Relaxed structures: CrIr2

In CrIr2, every Ir atom was replaced by Co, Rh or Pt. Each began in the structure of CrIr2, and the atoms and the lattice relaxed within its symmetry.

CrIr2 (Cm), relaxed in r2SCAN:
{"group": "Cm", "cell": {"a": 9.683, "b": 2.69, "c": 6.311, "beta": 103.66}, "sites": [["Cr", "2a", 0.3302, 0, 0.6677], ["Cr", "2a", 0.4999, 0.5, 0.9994], ["Ir", "2a", 0.0468, 0, 0.6215], ["Ir", "2a", 0.1658, 0.5, 0.335], ["Ir", "2a", 0.2259, 0.5, 0.9384], ["Ir", "2a", 0.3894, 0, 0.2755]]}

CrIr2 (Cm), relaxed in HSE06:
{"group": "Cm", "cell": {"a": 9.621, "b": 2.671, "c": 6.279, "beta": 103.53}, "sites": [["Cr", "2a", 0.3305, 0, 0.6675], ["Cr", "2a", 0.4997, 0.5, 0.9997], ["Ir", "2a", 0.046, 0, 0.6228], ["Ir", "2a", 0.1655, 0.5, 0.3339], ["Ir", "2a", 0.2271, 0.5, 0.9379], ["Ir", "2a", 0.3893, 0, 0.2758]]}

CrRh2 (Cm), relaxed in r2SCAN:
{"group": "Cm", "cell": {"a": 9.631, "b": 2.66, "c": 6.246, "beta": 103.77}, "sites": [["Cr", "2a", 0.3304, 0, 0.6684], ["Cr", "2a", 0.499, 0.5, 0.9986], ["Rh", "2a", 0.0449, 0, 0.6205], ["Rh", "2a", 0.1679, 0.5, 0.3389], ["Rh", "2a", 0.225, 0.5, 0.9385], ["Rh", "2a", 0.3909, 0, 0.2726]]}

CrRh2 (Cm), relaxed in HSE06:
{"group": "Cm", "cell": {"a": 9.583, "b": 2.634, "c": 6.22, "beta": 103.79}, "sites": [["Cr", "2a", 0.3309, 0, 0.6684], ["Cr", "2a", 0.4985, 0.5, 0.9986], ["Rh", "2a", 0.0436, 0, 0.6224], ["Rh", "2a", 0.1676, 0.5, 0.3383], ["Rh", "2a", 0.2265, 0.5, 0.9376], ["Rh", "2a", 0.391, 0, 0.2723]]}

CrPt2 (Cm), spin-polarized, relaxed in r2SCAN (doubtful):
{"group": "Cm", "cell": {"a": 10.141, "b": 2.872, "c": 6.432, "beta": 103.68}, "sites": [["Cr", "2a", 0.0128, 0, 0.0194], ["Cr", "2a", 0.3228, 0, 0.6559], ["Pt", "2a", 0.0373, 0, 0.6211], ["Pt", "2a", 0.1671, 0.5, 0.3426], ["Pt", "2a", 0.2293, 0.5, 0.932], ["Pt", "2a", 0.3887, 0, 0.2666]]}

CrPt2 (Cm), spin-polarized, relaxed in HSE06 (doubtful):
{"group": "Cm", "cell": {"a": 10.373, "b": 2.818, "c": 6.497, "beta": 103.96}, "sites": [["Cr", "2a", 0.0052, 0, 0.0099], ["Cr", "2a", 0.3217, 0, 0.6577], ["Pt", "2a", 0.0438, 0, 0.6245], ["Pt", "2a", 0.1636, 0.5, 0.3288], ["Pt", "2a", 0.2329, 0.5, 0.938], ["Pt", "2a", 0.3909, 0, 0.2787]]}

CrPt2 (Cm), held on the lattice of CrIr2, spin-polarized, relaxed in PBEsol (doubtful):
{"group": "Cm", "cell": {"a": 9.648, "b": 2.68, "c": 6.287, "beta": 103.69}, "sites": [["Cr", "2a", 0.3323, 0, 0.6744], ["Cr", "2a", 0.4955, 0.5, 0.9924], ["Pt", "2a", 0.0436, 0, 0.6197], ["Pt", "2a", 0.1713, 0.5, 0.3451], ["Pt", "2a", 0.2213, 0.5, 0.9394], ["Pt", "2a", 0.394, 0, 0.2666]]}

CrPt2 (Cm), held on the lattice of CrIr2, spin-polarized, relaxed in r2SCAN (doubtful):
{"group": "Cm", "cell": {"a": 9.683, "b": 2.69, "c": 6.311, "beta": 103.67}, "sites": [["Cr", "2a", 0.3329, 0, 0.6747], ["Cr", "2a", 0.4964, 0.5, 0.995], ["Pt", "2a", 0.0456, 0, 0.6178], ["Pt", "2a", 0.1695, 0.5, 0.3401], ["Pt", "2a", 0.2215, 0.5, 0.9407], ["Pt", "2a", 0.3922, 0, 0.2693]]}

CrPt2 (Cm), held on the lattice of CrIr2, spin-polarized, relaxed in HSE06 (doubtful):
{"group": "Cm", "cell": {"a": 9.622, "b": 2.671, "c": 6.279, "beta": 103.53}, "sites": [["Cr", "2a", 0.0046, 0, 0.0062], ["Cr", "2a", 0.3236, 0, 0.6611], ["Pt", "2a", 0.0429, 0, 0.6229], ["Pt", "2a", 0.1658, 0.5, 0.3335], ["Pt", "2a", 0.2297, 0.5, 0.9385], ["Pt", "2a", 0.3915, 0, 0.2754]]}
